Mn2Cu3Ni3 (P4mm)

Mn2Cu3Ni3 was derived from Mn2Pt3Ni3 (P4mm; itself made from Ni3Fe by substitution) by replacing Pt by Cu.

Method
PBEsol: plane-wave DFT, gave the structure
PET-OMat-S: machine-learned potential, relaxed for itself

Computing times, on virtual CPUs of a shared Intel Xeon (Granite Rapids) server
Method | k-points | One run
PBEsol | 10×10×5 | 2.1 min on 4 CPUs
PET-OMat-S | n/a | under 1 s on 1 CPU
One run is the wall time to compute the 8-atom cell from scratch, at fixed geometry with those k-points, plus any analysis of its bands, orbitals and charges, which differs between methods.

The density of states is a broadened average over interpolated bands, and can be 20% or more from the value at the Fermi level itself. The formation energy's elemental references include antiferromagnetic fcc Mn. Bulk Mn2Cu3Ni3 was computed with parallel spins. At its relaxed geometry under PBEsol, the lower of two antiparallel starts ends about 20 meV per magnetic atom higher, and no other order was tried.

Properties
Property | PBEsol | PET-OMat-S
Formation energy (eV/atom) | −0.003 | −0.043
Spin moment per atom (μB) | 1.13 | n/a
Volume per atom (Å³) | 11.34 | 11.85
Bulk modulus (GPa) | n/a | 146
Density of states at E_F (states/eV per atom) | 0.34 | n/a

It has no band gap in PBEsol, and the states at the Fermi level are mainly Ni d and Mn d.

Stability
At 0 K, PET-OMat-S finds no imaginary vibration in a supercell of 32 atoms.

Structure
data_Mn2Cu3Ni3
_symmetry_space_group_name_H-M 'P4mm'
_symmetry_Int_Tables_number 99
_cell_length_a 3.587
_cell_length_b 3.587
_cell_length_c 7.047
_cell_angle_alpha 90
_cell_angle_beta 90
_cell_angle_gamma 90
loop_
_atom_site_label
_atom_site_fract_x
_atom_site_fract_y
_atom_site_fract_z
Mn1 0 0 0.0125
Mn2 0 0 0.4888
Ni1 0.5 0.5 0.497
Ni2 0 0.5 0.2506
Cu1 0.5 0.5 0.0028
Cu2 0 0.5 0.7489